Relaxed structures: Ti2NbTa2C5

A uniaxial stress strained Ti2NbTa2C5 along [0001]. Positive strain is tensile. The atoms and the rest of the lattice relaxed, so that the only stress is the imposed one.

Ti2NbTa2C5 (R3m), -0.75% uniaxial strain along [0001], relaxed in r2SCAN (VASP):
{"group": "R3m", "cell": {"a": 3.133, "c": 37.955}, "sites": [["C", "3a", 0, 0, 0.0986], ["C", "3a", 0, 0, 0.2998], ["C", "3a", 0, 0, 0.5005], ["C", "3a", 0, 0, 0.7001], ["C", "3a", 0, 0, 0.9009], ["Nb", "3a", 0, 0, 0.7992], ["Ta", "3a", 0, 0, 0.2008], ["Ta", "3a", 0, 0, 0.9999], ["Ti", "3a", 0, 0, 0.3998], ["Ti", "3a", 0, 0, 0.6004]]}

Ti2NbTa2C5 (R3m), -0.75% uniaxial strain along [0001], relaxed in PBEsol (VASP):
{"group": "R3m", "cell": {"a": 3.112, "c": 37.667}, "sites": [["C", "3a", 0, 0, 0.0985], ["C", "3a", 0, 0, 0.2996], ["C", "3a", 0, 0, 0.5003], ["C", "3a", 0, 0, 0.7004], ["C", "3a", 0, 0, 0.9012], ["Nb", "3a", 0, 0, 0.7991], ["Ta", "3a", 0, 0, 0.2009], ["Ta", "3a", 0, 0, 0], ["Ti", "3a", 0, 0, 0.3998], ["Ti", "3a", 0, 0, 0.6004]]}

Ti2NbTa2C5 (R3m), -1.5% uniaxial strain along [0001], relaxed in r2SCAN (VASP):
{"group": "R3m", "cell": {"a": 3.139, "c": 37.668}, "sites": [["C", "3a", 0, 0, 0.0991], ["C", "3a", 0, 0, 0.2998], ["C", "3a", 0, 0, 0.4996], ["C", "3a", 0, 0, 0.7003], ["C", "3a", 0, 0, 0.9014], ["Nb", "3a", 0, 0, 0.2008], ["Ta", "3a", 0, 0, 0.0001], ["Ta", "3a", 0, 0, 0.7992], ["Ti", "3a", 0, 0, 0.3996], ["Ti", "3a", 0, 0, 0.6002]]}

Ti2NbTa2C5 (R3m), -1.5% uniaxial strain along [0001], relaxed in PBEsol (VASP):
{"group": "R3m", "cell": {"a": 3.118, "c": 37.382}, "sites": [["C", "3a", 0, 0, 0.0985], ["C", "3a", 0, 0, 0.2996], ["C", "3a", 0, 0, 0.5003], ["C", "3a", 0, 0, 0.7004], ["C", "3a", 0, 0, 0.9012], ["Nb", "3a", 0, 0, 0.7991], ["Ta", "3a", 0, 0, 0.2009], ["Ta", "3a", 0, 0, 0], ["Ti", "3a", 0, 0, 0.3998], ["Ti", "3a", 0, 0, 0.6004]]}

Ti2NbTa2C5 (R3m), -2.25% uniaxial strain along [0001], relaxed in r2SCAN (VASP):
{"group": "R3m", "cell": {"a": 3.144, "c": 37.382}, "sites": [["C", "3a", 0, 0, 0.0986], ["C", "3a", 0, 0, 0.2997], ["C", "3a", 0, 0, 0.5004], ["C", "3a", 0, 0, 0.7002], ["C", "3a", 0, 0, 0.901], ["Nb", "3a", 0, 0, 0.7991], ["Ta", "3a", 0, 0, 0.2008], ["Ta", "3a", 0, 0, 0], ["Ti", "3a", 0, 0, 0.3998], ["Ti", "3a", 0, 0, 0.6004]]}

Ti2NbTa2C5 (R3m), -2.25% uniaxial strain along [0001], relaxed in PBEsol (VASP):
{"group": "R3m", "cell": {"a": 3.124, "c": 37.097}, "sites": [["C", "3a", 0, 0, 0.0985], ["C", "3a", 0, 0, 0.2996], ["C", "3a", 0, 0, 0.5003], ["C", "3a", 0, 0, 0.7004], ["C", "3a", 0, 0, 0.9012], ["Nb", "3a", 0, 0, 0.799], ["Ta", "3a", 0, 0, 0.2009], ["Ta", "3a", 0, 0, 0], ["Ti", "3a", 0, 0, 0.3998], ["Ti", "3a", 0, 0, 0.6004]]}

Ti2NbTa2C5 (R3m), -2.25% uniaxial strain along [0001], other dimensions held, relaxed in r2SCAN (VASP):
{"group": "R3m", "cell": {"a": 3.128, "c": 37.382}, "sites": [["C", "3a", 0, 0, 0.099], ["C", "3a", 0, 0, 0.2998], ["C", "3a", 0, 0, 0.4996], ["C", "3a", 0, 0, 0.7003], ["C", "3a", 0, 0, 0.9015], ["Nb", "3a", 0, 0, 0.2009], ["Ta", "3a", 0, 0, 0.0001], ["Ta", "3a", 0, 0, 0.7992], ["Ti", "3a", 0, 0, 0.3996], ["Ti", "3a", 0, 0, 0.6002]]}

Ti2NbTa2C5 (R3m), -2.25% uniaxial strain along [0001], other dimensions held, relaxed in PBEsol (VASP):
{"group": "R3m", "cell": {"a": 3.107, "c": 37.097}, "sites": [["C", "3a", 0, 0, 0.0984], ["C", "3a", 0, 0, 0.2995], ["C", "3a", 0, 0, 0.5002], ["C", "3a", 0, 0, 0.7005], ["C", "3a", 0, 0, 0.9013], ["Nb", "3a", 0, 0, 0.799], ["Ta", "3a", 0, 0, 0.2009], ["Ta", "3a", 0, 0, 0], ["Ti", "3a", 0, 0, 0.3998], ["Ti", "3a", 0, 0, 0.6004]]}
